Relaxed structures: Ba2Pd4ZnIn3

One point defect at a time was put into Ba2Pd4ZnIn3: Pd vacancy (site 2 of 3); Pd-on-In antisite (4-fold site); Ba vacancy. The perfect cell has 30 atoms. Its lattice was held, and the atoms relaxed.

Ba2Pd4ZnIn3 (C222), relaxed in r2SCAN:
{"group": "C222", "cell": {"a": 6.774, "b": 6.81, "c": 10.406}, "sites": [["Ba", "4k", 0.25, 0.25, 0.7557], ["In", "2d", 0, 0, 0.5], ["In", "4k", 0.25, 0.25, 0.1203], ["Pd", "2a", 0, 0, 0], ["Pd", "2b", 0, 0.5, 0], ["Pd", "4k", 0.25, 0.25, 0.3841], ["Zn", "2c", 0, 0.5, 0.5]]}

Ba2Pd4ZnIn3 (C222), relaxed in PBEsol:
{"group": "C222", "cell": {"a": 6.693, "b": 6.737, "c": 10.32}, "sites": [["Ba", "4k", 0.25, 0.25, 0.7558], ["In", "2d", 0, 0, 0.5], ["In", "4k", 0.25, 0.25, 0.122], ["Pd", "2a", 0, 0, 0], ["Pd", "2b", 0, 0.5, 0], ["Pd", "4k", 0.25, 0.25, 0.3838], ["Zn", "2c", 0, 0.5, 0.5]]}

A neutral Pd vacancy (site 2 of 3) in Ba2Pd4ZnIn3 (C222), 30-atom cell, relaxed in r2SCAN:
{"group": "C222", "cell": {"a": 6.81, "b": 20.323, "c": 10.406}, "sites": [["Ba", "4k", 0.25, 0.25, 0.7533], ["Ba", "8l", 0.2429, 0.0822, 0.2439], ["In", "2d", 0, 0, 0.5], ["In", "4h", 0, 0.3371, 0.5], ["In", "4k", 0.25, 0.25, 0.1291], ["In", "8l", 0.236, 0.418, 0.8912], ["Pd", "2a", 0, 0, 0], ["Pd", "4g", 0, 0.1677, 0], ["Pd", "4g", 0, 0.3272, 0], ["Pd", "4k", 0.25, 0.25, 0.3923], ["Pd", "8l", 0.2473, 0.4188, 0.6246], ["Zn", "2c", 0, 0.5, 0.5], ["Zn", "4h", 0, 0.1633, 0.5]]}

A neutral Pd vacancy (site 2 of 3) in Ba2Pd4ZnIn3 (C222), 30-atom cell, relaxed in PBEsol:
{"group": "C222", "cell": {"a": 6.737, "b": 20.079, "c": 10.32}, "sites": [["Ba", "4k", 0.25, 0.25, 0.247], ["Ba", "8l", 0.2385, 0.4179, 0.756], ["In", "2c", 0, 0.5, 0.5], ["In", "4h", 0, 0.1614, 0.5], ["In", "4k", 0.25, 0.25, 0.8657], ["In", "8l", 0.229, 0.0813, 0.1066], ["Pd", "2b", 0, 0.5, 0], ["Pd", "4g", 0, 0.1755, 0], ["Pd", "4g", 0, 0.3324, 0], ["Pd", "4k", 0.25, 0.25, 0.6041], ["Pd", "8l", 0.2473, 0.0806, 0.3721], ["Zn", "2d", 0, 0, 0.5], ["Zn", "4h", 0, 0.3378, 0.5]]}

A neutral Pd-on-In antisite (4-fold site) in Ba2Pd4ZnIn3 (C222), 30-atom cell, relaxed in r2SCAN:
{"group": "C222", "cell": {"a": 6.81, "b": 20.323, "c": 10.406}, "sites": [["Ba", "4k", 0.25, 0.25, 0.7486], ["Ba", "8l", 0.2389, 0.0775, 0.2524], ["In", "4h", 0, 0.3382, 0.5], ["In", "4k", 0.25, 0.25, 0.1337], ["In", "8l", 0.2449, 0.4135, 0.8856], ["Pd", "2a", 0, 0, 0], ["Pd", "2b", 0, 0.5, 0], ["Pd", "2d", 0, 0, 0.5], ["Pd", "4g", 0, 0.1716, 0], ["Pd", "4g", 0, 0.3265, 0], ["Pd", "4k", 0.25, 0.25, 0.3967], ["Pd", "8l", 0.2493, 0.4181, 0.6203], ["Zn", "2c", 0, 0.5, 0.5], ["Zn", "4h", 0, 0.1613, 0.5]]}

A neutral Pd-on-In antisite (4-fold site) in Ba2Pd4ZnIn3 (C222), 30-atom cell, relaxed in PBEsol:
{"group": "C222", "cell": {"a": 6.737, "b": 20.079, "c": 10.32}, "sites": [["Ba", "4k", 0.25, 0.25, 0.7464], ["Ba", "8l", 0.2391, 0.077, 0.2512], ["In", "4h", 0, 0.3398, 0.5], ["In", "4k", 0.25, 0.25, 0.1402], ["In", "8l", 0.245, 0.4124, 0.886], ["Pd", "2a", 0, 0, 0], ["Pd", "2b", 0, 0.5, 0], ["Pd", "2d", 0, 0, 0.5], ["Pd", "4g", 0, 0.1736, 0], ["Pd", "4g", 0, 0.3243, 0], ["Pd", "4k", 0.25, 0.25, 0.4011], ["Pd", "8l", 0.2494, 0.0809, 0.6226], ["Zn", "2c", 0, 0.5, 0.5], ["Zn", "4h", 0, 0.1598, 0.5]]}

A neutral Ba vacancy in Ba2Pd4ZnIn3 (C222), 30-atom cell, relaxed in r2SCAN:
29
Lattice="4.8152 4.8152 0 0 0 10.4059 9.5929 -4.7777 0" pbc="T T T"
Pd 7.198 -2.383 0
Pd 9.605 0.025 0.006
In 12.096 -0.054 1.285
In 2.401 0.006 1.348
In 7.115 0.104 1.285
Ba 4.787 -2.383 2.612
Ba 9.609 -2.382 2.612
Pd 7.273 -0.038 4.035
Pd 11.937 0.088 4.035
Pd 2.401 0.006 4.056
In 4.829 0.409 4.98
In 4.789 4.419 4.98
Zn 2.553 2.415 5.093
Zn 7.065 2.413 5.093
Zn 7.198 -2.383 5.255
In 9.605 0.025 5.358
Pd 9.686 -2.567 6.166
Pd 4.709 -2.198 6.166
Pd 4.809 2.414 6.817
Ba 2.401 0.006 7.85
Ba 12.167 -0.103 7.859
Ba 7.044 0.153 7.859
In 9.468 -2.236 8.913
In 9.743 2.287 8.913
In 4.809 2.414 9.767
Pd 9.63 -4.496 10.399
Pd 11.715 -2.401 10.405
Pd 4.765 -0.27 10.399
Pd 7.496 2.451 10.405

A neutral Ba vacancy in Ba2Pd4ZnIn3 (C222), 30-atom cell, relaxed in PBEsol:
29
Lattice="4.764 4.764 0 0 0 10.3203 9.4809 -4.7169 0" pbc="T T T"
Pd 9.497 0.031 0.009
In 2.374 0.008 1.297
In 11.956 -0.036 1.301
In 7.037 0.099 1.301
Ba 9.506 -2.347 2.606
Ba 9.487 2.41 2.606
Pd 2.374 0.008 3.997
Pd 7.205 -0.039 4.016
Pd 11.788 0.102 4.016
In 4.775 0.431 4.937
In 4.737 4.349 4.937
Zn 2.531 2.388 5.056
Zn 6.981 2.391 5.056
Zn 7.115 -2.351 5.242
In 9.497 0.031 5.382
Pd 9.591 -2.571 6.08
Pd 4.639 -2.13 6.08
Pd 4.756 2.39 6.816
Ba 12.073 -0.124 7.809
Ba 2.374 0.008 7.798
Ba 6.921 0.186 7.809
In 9.326 -2.159 8.763
In 9.668 2.222 8.763
In 4.756 2.39 9.759
Pd 9.489 -4.38 10.289
Pd 7.115 -2.351 10.313
Pd 11.529 -2.335 10.298
Pd 4.74 -0.321 10.289
Pd 7.465 2.398 10.298
